Relaxed structures: In4Ga3P3Sb4

In In4Ga3P3Sb4, one In atom in 8 (site 2 of 4) was replaced by Mg, Al or Pb. All runs used one cell of 28 atoms, in which the atoms and the lattice relaxed.

In4Ga3P3Sb4 (P1), relaxed in r2SCAN:
28
Lattice="-0.0005 -8.6063 -0.0001 -9.3693 -2.1521 0.0271 -5.396 2.1511 -9.756" pbc="T T T"
Ga -5.452 -6.455 -9.62
Ga -5.452 -2.152 -9.62
P -9.815 -4.304 -8.858
P -9.815 -0.001 -8.858
In -11.187 -6.455 -8.423
In -11.187 -2.152 -8.423
P -6.35 -6.456 -7.426
P -6.35 -2.153 -7.426
In -7.783 -4.304 -7.284
In -7.783 -0.001 -7.284
Sb -12.318 -6.456 -5.86
Sb -12.318 -2.153 -5.86
In -4.645 -6.455 -5.453
In -4.645 -2.152 -5.453
Sb -8.601 -8.607 -4.581
Sb -8.601 -4.304 -4.581
In -10.251 -6.455 -4.002
In -10.251 -2.151 -4.002
P -5.47 -6.456 -2.967
P -5.47 -2.153 -2.967
Ga -6.715 -8.607 -2.754
Ga -6.715 -4.303 -2.754
Sb -2.13 -4.304 -1.54
Sb -2.13 -0.001 -1.54
Ga -3.672 -6.455 -1.369
Ga -3.671 -2.152 -1.368
Sb -7.98 -8.607 -0.411
Sb -7.98 -4.304 -0.411

In4Ga3P3Sb4 (P1), relaxed in PBEsol:
28
Lattice="-0.0011 -8.5582 0.0005 -9.3384 -2.1407 0.029 -5.376 2.1395 -9.7162" pbc="T T T"
Ga -5.426 -6.418 -9.57
Ga -5.425 -2.139 -9.571
P -9.784 -4.279 -8.825
P -9.783 0 -8.825
In -11.149 -6.418 -8.389
In -11.149 -2.139 -8.389
P -6.329 -6.419 -7.385
P -6.328 -2.14 -7.385
In -7.76 -4.278 -7.262
In -7.76 0.001 -7.263
Sb -12.272 -6.42 -5.832
Sb -12.272 -2.14 -5.833
In -4.637 -6.417 -5.425
In -4.636 -2.138 -5.426
Sb -8.57 -8.561 -4.569
Sb -8.57 -4.282 -4.569
In -10.219 -6.42 -3.972
In -10.219 -2.141 -3.973
P -5.454 -6.421 -2.959
P -5.453 -2.142 -2.959
Ga -6.685 -8.559 -2.749
Ga -6.685 -4.28 -2.749
Sb -2.12 -4.28 -1.521
Sb -2.119 -0.001 -1.521
Ga -3.664 -6.419 -1.368
Ga -3.663 -2.14 -1.369
Sb -7.952 -8.559 -0.414
Sb -7.952 -4.28 -0.414

Mg substituting for In (site 2 of 4) in In4Ga3P3Sb4 (P1), 1 in 8, relaxed in r2SCAN:
28
Lattice="-0.0005 -8.4297 0.0003 -9.4798 -2.1079 0.0705 -5.4149 2.1074 -9.753" pbc="T T T"
Ga -5.506 -6.323 -9.631
Ga -5.47 -2.107 -9.63
P -9.903 -4.196 -8.82
P -9.895 -0.019 -8.821
In -11.289 -6.325 -8.398
In -11.339 -2.104 -8.36
P -6.37 -6.317 -7.429
P -6.38 -2.113 -7.441
In -7.853 -4.224 -7.265
In -7.844 0.009 -7.263
Sb -12.409 -6.324 -5.819
Sb -12.389 -2.107 -5.776
In -4.702 -2.083 -5.451
In -4.703 -6.345 -5.439
Sb -8.658 -8.501 -4.569
Sb -8.659 -4.146 -4.571
In -10.33 -6.322 -3.966
Mg -10.409 -2.108 -3.905
P -5.498 -6.321 -2.942
P -5.5 -2.111 -2.948
Ga -6.774 -8.425 -2.743
Ga -6.775 -4.221 -2.746
Sb -2.132 -4.216 -1.549
Sb -2.148 0.002 -1.545
Ga -3.719 -6.336 -1.315
Ga -3.717 -2.093 -1.32
Sb -8.06 -8.438 -0.395
Sb -8.066 -4.207 -0.404

Mg substituting for In (site 2 of 4) in In4Ga3P3Sb4 (P1), 1 in 8, relaxed in PBEsol:
28
Lattice="-0.0005 -8.3789 0.0009 -9.4346 -2.0953 0.0789 -5.3803 2.0955 -9.709" pbc="T T T"
Ga -5.462 -6.283 -9.571
Ga -5.428 -2.093 -9.581
P -9.858 -4.166 -8.776
P -9.848 -0.023 -8.78
In -11.233 -6.287 -8.356
In -11.289 -2.09 -8.309
P -6.329 -6.278 -7.38
P -6.34 -2.099 -7.402
In -7.811 -4.197 -7.245
In -7.801 0.01 -7.244
Sb -12.339 -6.285 -5.782
Sb -12.311 -2.093 -5.727
In -4.676 -6.307 -5.403
In -4.677 -2.068 -5.423
Sb -8.614 -8.463 -4.563
Sb -8.615 -4.111 -4.564
In -10.264 -6.286 -3.938
Mg -10.354 -2.097 -3.834
P -5.471 -6.283 -2.928
P -5.472 -2.099 -2.939
Ga -6.737 -8.375 -2.741
Ga -6.739 -4.194 -2.744
Sb -2.113 -4.191 -1.54
Sb -2.146 0.002 -1.501
Ga -3.708 -6.289 -1.306
Ga -3.706 -2.087 -1.315
Sb -8.021 -8.388 -0.402
Sb -8.026 -4.181 -0.41

Al substituting for In (site 2 of 4) in In4Ga3P3Sb4 (P1), 1 in 8, relaxed in r2SCAN:
28
Lattice="-0.0007 -8.5715 0.0002 -9.3312 -2.1437 0.0194 -5.3819 2.1426 -9.7146" pbc="T T T"
Ga -5.461 -6.429 -9.591
Ga -5.443 -2.142 -9.576
P -9.754 -4.297 -8.837
P -9.768 0.01 -8.841
In -11.139 -6.425 -8.392
In -11.12 -2.147 -8.379
P -6.342 -6.439 -7.385
P -6.319 -2.132 -7.379
In -7.755 -4.277 -7.219
In -7.777 -0.008 -7.231
Sb -12.279 -6.43 -5.845
Sb -12.171 -2.142 -5.775
In -4.612 -6.451 -5.439
In -4.604 -2.119 -5.426
Sb -8.648 -8.653 -4.541
Sb -8.644 -4.21 -4.534
In -10.216 -6.431 -3.994
Al -10.209 -2.144 -4.015
P -5.481 -6.435 -2.975
P -5.454 -2.139 -2.96
Ga -6.72 -8.584 -2.752
Ga -6.712 -4.274 -2.746
Sb -2.073 0.002 -1.653
Sb -2.131 -4.288 -1.536
Ga -3.656 -6.445 -1.398
Ga -3.64 -2.126 -1.389
Sb -7.952 -8.573 -0.401
Sb -7.94 -4.285 -0.387

Al substituting for In (site 2 of 4) in In4Ga3P3Sb4 (P1), 1 in 8, relaxed in PBEsol:
28
Lattice="-0.0008 -8.5336 0.0003 -9.2869 -2.1343 0.0221 -5.3535 2.1332 -9.6672" pbc="T T T"
Ga -5.427 -6.4 -9.535
Ga -5.408 -2.132 -9.52
P -9.71 -4.278 -8.794
P -9.726 0.009 -8.799
In -11.086 -6.396 -8.347
In -11.066 -2.138 -8.337
P -6.311 -6.411 -7.339
P -6.288 -2.123 -7.334
In -7.718 -4.258 -7.193
In -7.74 -0.008 -7.205
Sb -12.218 -6.4 -5.809
Sb -12.11 -2.133 -5.743
In -4.591 -6.422 -5.409
In -4.585 -2.107 -5.394
Sb -8.603 -8.613 -4.528
Sb -8.599 -4.194 -4.52
In -10.163 -6.403 -3.961
Al -10.156 -2.135 -3.982
P -5.457 -6.407 -2.964
P -5.43 -2.131 -2.948
Ga -6.682 -8.546 -2.745
Ga -6.672 -4.257 -2.74
Sb -2.063 0.002 -1.632
Sb -2.119 -4.27 -1.516
Ga -3.642 -6.417 -1.396
Ga -3.625 -2.116 -1.386
Sb -7.914 -8.536 -0.405
Sb -7.902 -4.266 -0.391

Pb substituting for In (site 2 of 4) in In4Ga3P3Sb4 (P1), 1 in 8, relaxed in r2SCAN:
28
Lattice="0.0172 -8.655 -0.0069 -9.402 -2.1448 0.05 -5.3965 2.1668 -9.7936" pbc="T T T"
Ga -5.406 -6.492 -9.656
Ga -5.436 -2.157 -9.652
P -9.835 -4.313 -8.877
P -9.84 0.011 -8.881
In -11.202 -6.483 -8.461
In -11.204 -2.152 -8.447
P -6.329 -6.482 -7.467
P -6.356 -2.157 -7.455
In -7.772 -4.327 -7.342
In -7.779 0.011 -7.335
Sb -12.355 -6.465 -5.891
Sb -12.413 -2.13 -5.905
In -4.659 -6.466 -5.452
In -4.66 -2.173 -5.462
Sb -8.549 -8.539 -4.617
Sb -8.544 -4.424 -4.614
In -10.324 -6.479 -3.995
Pb -10.24 -2.162 -3.988
P -5.461 -6.478 -2.959
P -5.493 -2.159 -2.976
Ga -6.679 -8.639 -2.748
Ga -6.686 -4.329 -2.737
Sb -2.17 -8.646 -1.451
Sb -2.129 -4.315 -1.53
Ga -3.707 -2.174 -1.362
Ga -3.684 -6.465 -1.349
Sb -8 -8.631 -0.42
Sb -8.002 -4.311 -0.411

Pb substituting for In (site 2 of 4) in In4Ga3P3Sb4 (P1), 1 in 8, relaxed in PBEsol:
28
Lattice="0.0265 -8.6107 -0.0087 -9.348 -2.1236 0.0441 -5.3746 2.1594 -9.7568" pbc="T T T"
Ga -5.366 -6.456 -9.607
Ga -5.402 -2.144 -9.606
P -9.782 -4.287 -8.855
P -9.793 0.022 -8.856
In -11.139 -6.443 -8.433
In -11.138 -2.136 -8.424
P -6.299 -6.444 -7.43
P -6.322 -2.14 -7.419
In -7.733 -4.299 -7.326
In -7.746 0.012 -7.319
Sb -12.283 -6.417 -5.873
Sb -12.344 -2.099 -5.892
In -4.639 -6.427 -5.431
In -4.637 -2.157 -5.44
Sb -8.498 -8.487 -4.612
Sb -8.494 -4.39 -4.606
In -10.265 -6.437 -3.976
Pb -10.187 -2.144 -3.976
P -5.431 -6.44 -2.958
P -5.463 -2.14 -2.972
Ga -6.634 -8.592 -2.748
Ga -6.642 -4.299 -2.732
Sb -2.11 -4.288 -1.513
Sb -2.138 -8.596 -1.44
Ga -3.658 -6.429 -1.358
Ga -3.683 -2.157 -1.367
Sb -7.946 -8.576 -0.428
Sb -7.953 -4.278 -0.415
